Relaxed structures: Pt2Te3

In Pt2Te3, one Pt atom in 12 (next to 6 Te) was replaced by Zn, Ag or Bi. All runs used one cell of 30 atoms, in which the atoms and the lattice relaxed.

Zn substituting for Pt (next to 6 Te) in Pt2Te3 (C2/m), 1 in 12, relaxed in r2SCAN:
30
Lattice="6.034 3.4844 0.0001 0 6.9687 0.0001 0 -2.3226 17.8226" pbc="T T T"
Te 0.054 2.298 1.312
Te 4.023 2.394 1.312
Te 1.957 5.782 1.312
Pt 0 0.006 2.718
Pt 2.011 3.49 2.719
Zn 4.023 6.971 2.781
Te 1.929 1.214 4.156
Te 4.023 4.554 4.158
Te 0.082 4.699 4.156
Te 4.023 2.317 6.973
Te 2.014 5.807 6.972
Te 6.032 5.807 6.972
Pt 0 -0.001 8.19
Pt 2.011 3.484 8.19
Pt 4.023 6.966 8.186
Pt 2.008 1.162 9.654
Pt 0.003 4.647 9.654
Pt 4.023 4.642 9.654
Te 4.023 2.318 10.86
Te 2.017 5.809 10.858
Te 6.028 5.809 10.858
Te 0.001 -0.004 13.703
Te 2.01 3.48 13.703
Te 4.023 6.968 13.702
Pt 2.011 1.158 15.086
Pt 0 4.642 15.086
Pt 4.023 4.642 15.064
Te 4.023 2.322 16.451
Te 2.016 5.802 16.45
Te 6.03 5.802 16.45

Zn substituting for Pt (next to 6 Te) in Pt2Te3 (C2/m), 1 in 12, relaxed in PBEsol:
30
Lattice="6.012 3.4727 0.0002 0 6.9455 0.0005 0 -2.3139 16.9625" pbc="T T T"
Te 0.041 2.294 1.2
Te 4.008 2.369 1.199
Te 1.963 5.767 1.2
Pt 0 0.002 2.588
Pt 2.004 3.475 2.588
Zn 4.008 6.946 2.654
Te 1.934 1.201 4.01
Te 4.008 4.548 4.011
Te 0.07 4.674 4.01
Te 4.008 2.308 6.565
Te 2.007 5.79 6.569
Te 6.009 5.79 6.569
Pt 2.005 3.474 7.785
Pt 6.011 3.474 7.785
Pt 4.008 6.945 7.784
Pt 1.999 1.161 9.206
Pt 0.005 4.634 9.206
Pt 4.008 4.628 9.207
Te 4.008 2.313 10.409
Te 2.009 5.793 10.409
Te 6.007 5.793 10.409
Te 2.005 3.47 12.98
Te 6.011 3.47 12.98
Te 4.008 6.943 12.983
Pt 4.008 4.628 14.333
Pt 2.004 1.156 14.351
Pt 0 4.628 14.351
Te 4.008 2.316 15.703
Te 2.008 5.784 15.702
Te 6.008 5.784 15.702

Zn substituting for Pt (next to 6 Te) in Pt2Te3 (C2/m), 1 in 12, relaxed in HSE06:
30
Lattice="6.0265 3.4802 -0.0013 0 6.9603 -0.0026 0 -2.3267 17.4708" pbc="T T T"
Te 0.064 2.289 1.282
Te 4.018 2.402 1.283
Te 1.945 5.769 1.281
Pt 0 0.006 2.676
Pt 2.009 3.487 2.675
Zn 4.018 6.962 2.728
Te 1.915 1.222 4.098
Te 4.018 4.536 4.099
Te 0.094 4.702 4.097
Te 4.018 2.306 6.83
Te 2.013 5.796 6.829
Te 6.022 5.796 6.829
Pt 2.01 3.475 8.029
Pt 6.026 3.475 8.029
Pt 4.018 6.953 8.026
Pt 2.005 1.158 9.461
Pt 0.004 4.638 9.46
Pt 4.018 4.632 9.461
Te 4.018 2.311 10.644
Te 2.015 5.8 10.641
Te 6.02 5.8 10.641
Te 0.002 -0.012 13.418
Te 2.006 3.468 13.417
Te 4.018 6.953 13.414
Pt 4.018 4.63 14.75
Pt 2.009 1.15 14.778
Pt 0 4.63 14.776
Te 4.018 2.315 16.119
Te 2.015 5.788 16.117
Te 6.02 5.788 16.117

Ag substituting for Pt (next to 6 Te) in Pt2Te3 (C2/m), 1 in 12, relaxed in r2SCAN:
30
Lattice="6.058 3.4989 -0.0002 0 6.9978 -0.0005 0 -2.3338 17.6096" pbc="T T T"
Te 0.09 2.28 1.295
Te 4.039 2.438 1.295
Te 1.929 5.779 1.295
Pt 0 0 2.713
Pt 2.019 3.499 2.712
Ag 4.039 6.999 2.731
Te 1.91 1.23 4.16
Te 4.039 4.538 4.159
Te 0.11 4.729 4.159
Te 0.009 2.325 6.852
Te 4.039 2.34 6.851
Te 2.01 5.824 6.851
Pt 4.039 6.996 8.046
Pt -0.001 -0.001 8.071
Pt 2.02 3.498 8.071
Pt 2.021 1.164 9.522
Pt 4.039 4.667 9.522
Pt 6.056 8.161 9.522
Te 0.001 2.332 10.718
Te 4.039 2.334 10.718
Te 2.019 5.83 10.718
Te 0.001 -0.001 13.538
Te 2.018 3.498 13.537
Te 4.039 6.997 13.535
Pt 2.019 1.166 14.915
Pt 0 4.665 14.914
Pt 4.039 4.664 14.9
Te 0.002 2.335 16.272
Te 4.039 2.328 16.271
Te 2.017 5.833 16.272

Ag substituting for Pt (next to 6 Te) in Pt2Te3 (C2/m), 1 in 12, relaxed in PBEsol:
30
Lattice="6.0383 3.4885 -0.0022 0 6.977 -0.0044 0 -2.3368 16.7546" pbc="T T T"
Te 0.074 2.278 1.183
Te 4.026 2.411 1.18
Te 1.939 5.767 1.181
Pt 0 -0.003 2.575
Pt 2.013 3.485 2.573
Ag 4.026 6.976 2.589
Te 1.922 1.216 4.001
Te 4.026 4.542 3.999
Te 0.091 4.704 3.998
Te 0.008 2.313 6.461
Te 4.026 2.326 6.459
Te 2.004 5.801 6.458
Pt -0.001 -0.006 7.68
Pt 2.013 3.483 7.677
Pt 4.026 6.97 7.651
Pt 2.015 1.157 9.082
Pt 4.026 4.651 9.08
Pt 6.036 8.134 9.078
Te 0.002 2.323 10.277
Te 4.026 2.326 10.277
Te 2.01 5.812 10.275
Te 0 -0.011 12.812
Te 2.013 3.478 12.81
Te 4.026 6.964 12.809
Pt 2.013 1.153 14.176
Pt 0 4.642 14.174
Pt 4.026 4.642 14.165
Te 0.003 2.32 15.517
Te 4.026 2.314 15.516
Te 2.01 5.808 15.515

Ag substituting for Pt (next to 6 Te) in Pt2Te3 (C2/m), 1 in 12, relaxed in HSE06:
30
Lattice="6.0517 3.4957 -0.0015 0 6.9914 -0.0031 0 -2.3382 17.1933" pbc="T T T"
Te 0.097 2.27 1.264
Te 4.034 2.444 1.26
Te 1.921 5.766 1.263
Pt 0 -0.003 2.663
Pt 2.017 3.493 2.661
Ag 4.034 6.99 2.671
Te 1.899 1.233 4.09
Te 4.034 4.518 4.09
Te 0.118 4.729 4.089
Te 0.012 2.317 6.671
Te 4.034 2.336 6.669
Te 2.005 5.813 6.669
Pt 4.034 6.986 7.843
Pt 2.018 3.491 7.874
Pt 6.05 3.491 7.874
Pt 2.02 1.159 9.291
Pt 4.034 4.662 9.291
Pt 6.049 8.15 9.288
Te 0.003 2.326 10.466
Te 4.034 2.331 10.465
Te 2.014 5.822 10.465
Te 0.001 -0.006 13.203
Te 2.016 3.49 13.201
Te 4.034 6.987 13.198
Pt 4.034 4.657 14.538
Pt 2.017 1.161 14.556
Pt 0 4.656 14.554
Te 0.002 2.329 15.889
Te 4.034 2.323 15.888
Te 2.015 5.825 15.888

Bi substituting for Pt (next to 6 Te) in Pt2Te3 (C2/m), 1 in 12, relaxed in r2SCAN:
30
Lattice="6.0549 3.4958 -0.0002 0 6.9916 -0.0003 0 -2.3315 18.5594" pbc="T T T"
Te 0.159 2.237 1.195
Te 4.037 2.512 1.195
Te 1.859 5.732 1.194
Pt 0 -0.002 2.719
Pt 2.019 3.494 2.718
Bi 4.037 6.99 2.888
Te 1.722 1.334 4.321
Te 4.037 4.317 4.32
Te 0.297 4.83 4.321
Te 4.037 2.319 7.529
Te 2.03 5.834 7.53
Te 6.043 5.834 7.53
Pt 0 0.001 8.716
Pt 2.018 3.497 8.716
Pt 4.037 6.993 8.731
Pt 2.016 1.168 10.186
Pt 0.003 4.664 10.186
Pt 4.037 4.66 10.184
Te 4.037 2.332 11.389
Te 2.021 5.828 11.389
Te 6.053 5.828 11.389
Te 2.019 3.495 14.19
Te 6.054 3.495 14.19
Te 4.037 6.99 14.192
Pt 4.037 4.66 15.549
Pt 2.018 1.164 15.569
Pt 0 4.66 15.568
Te 4.037 2.339 16.927
Te 2.027 5.82 16.926
Te 6.046 5.82 16.926

Bi substituting for Pt (next to 6 Te) in Pt2Te3 (C2/m), 1 in 12, relaxed in PBEsol:
30
Lattice="6.0495 3.4923 0.0019 0 6.9847 0.0037 0 -2.3185 17.301" pbc="T T T"
Te 0.191 2.22 1.103
Te 4.033 2.548 1.105
Te 1.826 5.712 1.105
Pt 0 0 2.626
Pt 2.017 3.492 2.628
Bi 4.033 6.984 2.714
Te 1.781 1.298 4.188
Te 4.033 4.384 4.188
Te 0.236 4.79 4.19
Te 4.033 2.308 6.838
Te 2.04 5.844 6.837
Te 6.026 5.844 6.837
Pt 0 0.008 8.01
Pt 2.017 3.5 8.012
Pt 4.033 6.991 8.046
Pt 2.009 1.176 9.44
Pt 0.007 4.668 9.442
Pt 4.033 4.654 9.439
Te 4.033 2.329 10.633
Te 2.024 5.828 10.632
Te 6.042 5.828 10.632
Te 0.002 0.007 13.195
Te 2.014 3.5 13.197
Te 4.033 6.997 13.202
Pt 4.033 4.663 14.529
Pt 2.016 1.171 14.565
Pt 0 4.664 14.567
Te 4.033 2.356 15.897
Te 2.037 5.815 15.899
Te 6.029 5.815 15.899

Bi substituting for Pt (next to 6 Te) in Pt2Te3 (C2/m), 1 in 12, relaxed in HSE06:
30
Lattice="6.0393 3.4873 0.0004 0 6.9745 0.0007 0 -2.3231 18.4122" pbc="T T T"
Te 0.102 2.264 1.073
Te 4.026 2.44 1.074
Te 1.912 5.751 1.074
Pt 0 -0.002 2.544
Pt 2.013 3.485 2.544
Bi 4.026 6.972 2.84
Te 1.641 1.375 4.152
Te 4.026 4.219 4.152
Te 0.372 4.862 4.153
Te 4.026 2.32 7.578
Te 2.02 5.819 7.581
Te 6.032 5.819 7.581
Pt 2.014 3.49 8.749
Pt 6.038 3.49 8.749
Pt 4.026 6.978 8.761
Pt 2.01 1.166 10.187
Pt 0.003 4.653 10.187
Pt 4.026 4.652 10.184
Te 4.026 2.329 11.374
Te 2.015 5.815 11.377
Te 6.037 5.815 11.377
Te 2.014 3.489 14.085
Te 6.038 3.489 14.085
Te 4.026 6.975 14.086
Pt 2.013 1.164 15.442
Pt 0 4.651 15.442
Pt 4.026 4.651 15.426
Te 4.026 2.335 16.781
Te 2.021 5.809 16.781
Te 6.032 5.809 16.781
